Relaxed structures: PdCd

One point defect at a time was put into PdCd: Pd vacancy; Cd-on-Pd antisite; Cd vacancy. The perfect cell has 32 atoms. Its lattice was held, and the atoms relaxed.

PdCd (P4/mmm), relaxed in r2SCAN (VASP):
{"group": "P4/mmm", "cell": {"a": 3.039, "c": 3.686}, "sites": [["Cd", "1d", 0.5, 0.5, 0.5], ["Pd", "1a", 0, 0, 0]]}

A neutral Pd vacancy in PdCd (P4/mmm), 32-atom cell, relaxed in r2SCAN (VASP):
{"group": "I4/mmm", "cell": {"a": 8.596, "c": 14.742}, "sites": [["Cd", "16n", 0, 0.2468, 0.1219], ["Cd", "16n", 0, 0.2501, 0.3744], ["Pd", "2b", 0, 0, 0.5], ["Pd", "4c", 0, 0.5, 0], ["Pd", "4d", 0, 0.5, 0.25], ["Pd", "4e", 0, 0, 0.2484], ["Pd", "8f", 0.25, 0.25, 0.25], ["Pd", "8h", 0.2472, 0.2472, 0.5]]}

A neutral Pd vacancy in PdCd (P4/mmm), 32-atom cell, relaxed in PBEsol (VASP):
{"group": "I4/mmm", "cell": {"a": 8.493, "c": 14.692}, "sites": [["Cd", "16n", 0, 0.2465, 0.1218], ["Cd", "16n", 0, 0.2503, 0.3743], ["Pd", "2b", 0, 0, 0.5], ["Pd", "4c", 0, 0.5, 0], ["Pd", "4d", 0, 0.5, 0.25], ["Pd", "4e", 0, 0, 0.2488], ["Pd", "8f", 0.25, 0.25, 0.25], ["Pd", "8h", 0.2465, 0.2465, 0.5]]}

A neutral Cd-on-Pd antisite in PdCd (P4/mmm), 32-atom cell, relaxed in r2SCAN (VASP):
{"group": "I4/mmm", "cell": {"a": 8.596, "c": 14.742}, "sites": [["Cd", "2a", 0, 0, 0], ["Cd", "16n", 0, 0.2487, 0.3762], ["Cd", "16n", 0, 0.2554, 0.1291], ["Pd", "2b", 0, 0, 0.5], ["Pd", "4c", 0, 0.5, 0], ["Pd", "4d", 0, 0.5, 0.25], ["Pd", "4e", 0, 0, 0.25], ["Pd", "8f", 0.25, 0.25, 0.25], ["Pd", "8h", 0.2448, 0.2448, 0]]}

A neutral Cd-on-Pd antisite in PdCd (P4/mmm), 32-atom cell, relaxed in PBEsol (VASP):
{"group": "I4/mmm", "cell": {"a": 8.493, "c": 14.692}, "sites": [["Cd", "2a", 0, 0, 0], ["Cd", "16n", 0, 0.2487, 0.3759], ["Cd", "16n", 0, 0.2552, 0.1286], ["Pd", "2b", 0, 0, 0.5], ["Pd", "4c", 0, 0.5, 0], ["Pd", "4d", 0, 0.5, 0.25], ["Pd", "4e", 0, 0, 0.2497], ["Pd", "8f", 0.25, 0.25, 0.25], ["Pd", "8h", 0.246, 0.246, 0]]}

A neutral Cd vacancy in PdCd (P4/mmm), 32-atom cell, relaxed in r2SCAN (VASP):
{"group": "I4/mmm", "cell": {"a": 8.596, "c": 14.742}, "sites": [["Cd", "2a", 0, 0, 0], ["Cd", "4c", 0, 0.5, 0], ["Cd", "4d", 0, 0.5, 0.25], ["Cd", "4e", 0, 0, 0.2496], ["Cd", "8f", 0.25, 0.25, 0.25], ["Cd", "8h", 0.24, 0.24, 0.5], ["Pd", "16n", 0, 0.2489, 0.3736], ["Pd", "16n", 0, 0.25, 0.1231]]}

A neutral Cd vacancy in PdCd (P4/mmm), 32-atom cell, relaxed in PBEsol (VASP):
{"group": "I4/mmm", "cell": {"a": 8.493, "c": 14.692}, "sites": [["Cd", "2a", 0, 0, 0], ["Cd", "4c", 0, 0.5, 0], ["Cd", "4d", 0, 0.5, 0.25], ["Cd", "4e", 0, 0, 0.2492], ["Cd", "8f", 0.25, 0.25, 0.25], ["Cd", "8h", 0.2409, 0.2409, 0.5], ["Pd", "16n", 0, 0.248, 0.3741], ["Pd", "16n", 0, 0.2504, 0.1232]]}
